Trigonal Zn2Ga2S5 from first principles

This crystal was modelled from Zn2Ga2Te5 (P-3m1; itself made from Ge2Sb2Te5 by substitution) by replacing Te by S.

PBE+D3(BJ): plane-wave DFT (VASP), gave the structure

Computing times, on virtual CPUs of a shared server
Method | k-points | One run
PBE+D3(BJ) (VASP) | 11×11×3 | 2.3 min on 1 CPU
One run is the wall time to compute the 9-atom cell from scratch, at fixed geometry with those k-points, plus any analysis of its bands, orbitals and charges, which differs between methods.

A machine-learned potential finds that this structure, once disturbed, distorts and gains at least 82 meV per atom. The formation energy's elemental references include the S8 molecule.

Property | PBE+D3(BJ)
Formation energy (eV/atom) | −0.638
Volume per atom (Å³) | 17.37

It has no band gap in PBE+D3(BJ). Local-orbital LDA in the program SIESTA disagrees on the formation energy, giving −0.808 eV/atom.

{"space_group": "P-3m1 (No. 164)", "abc_angstrom": [3.542, 3.542, 14.388], "angles": [90, 90, 120], "sites": [["Zn", "2d", 0.6667, 0.3333, 0.1016], ["Ga", "2c", 0, 0, 0.3203], ["S", "1a", 0, 0, 0], ["S", "2d", 0.3333, 0.6667, 0.2022], ["S", "2d", 0.6667, 0.3333, 0.3998]]}

Zn has 6 S at 2.51 Å; Ga has 6 S at 2.34 to 2.66 Å.